Relaxed structures: Fe8Co5Ni3

In Fe8Co5Ni3, one Co atom in 10 (next to 1 Co, 8 Fe and 3 Ni) was replaced by Ga or Pd. All runs used one cell of 32 atoms, in which the atoms and the lattice relaxed.

Fe8Co5Ni3 (P2/m), spin-polarized, relaxed in PBEsol:
{"group": "P2/m", "cell": {"a": 5.294, "b": 3.137, "c": 10.857, "beta": 104.09}, "sites": [["Co", "1b", 0, 0.5, 0], ["Co", "2n", 0.2489, 0.5, 0.4978], ["Co", "2n", 0.376, 0.5, 0.752], ["Fe", "2m", 0.0638, 0, 0.6253], ["Fe", "2m", 0.1878, 0, 0.8756], ["Fe", "2m", 0.3122, 0, 0.1244], ["Fe", "2m", 0.4385, 0, 0.3747], ["Ni", "1e", 0.5, 0.5, 0], ["Ni", "2n", 0.1249, 0.5, 0.2497]]}

Ga substituting for Co (next to 1 Co, 8 Fe and 3 Ni) in Fe8Co5Ni3 (P2/m), 1 in 10, spin-polarized, relaxed in PBEsol:
32
Lattice="-4.9774 -0.0019 -3.4908 4.9774 0.0019 -3.4908 -2.4925 -9.9644 0" pbc="T T T"
Co -2.504 -9.958 -5.236
Ni -0.003 -9.941 -5.236
Ni -2.49 -7.463 -5.236
Co -0.003 -7.463 -5.236
Co -2.488 -5.005 -5.236
Co -0.017 -4.972 -5.236
Ga -2.49 -2.491 -5.236
Ni -0.008 -2.492 -5.236
Fe -6.224 -8.71 -3.484
Fe -3.738 -8.71 -3.488
Fe -1.247 -8.709 -3.497
Fe 1.239 -8.708 -3.493
Fe -6.224 -6.242 -3.501
Fe -3.734 -6.24 -3.486
Fe -1.246 -6.24 -3.48
Fe 1.243 -6.238 -3.495
Fe 1.235 -3.763 -3.532
Fe 3.74 -3.762 -3.534
Fe 1.229 -1.218 -3.533
Fe 3.746 -1.216 -3.532
Fe -3.743 -3.765 -3.449
Fe -1.238 -3.764 -3.447
Fe -3.748 -1.219 -3.449
Fe -1.231 -1.218 -3.45
Co -2.482 -9.96 -1.745
Ni -0.006 -9.961 -1.745
Ni -2.493 -7.479 -1.745
Co -0.002 -7.484 -1.745
Co -2.492 -5.015 -1.745
Co 0.014 -4.972 -1.745
Co -2.49 -2.485 -1.745
Ni 0.006 -2.492 -1.745
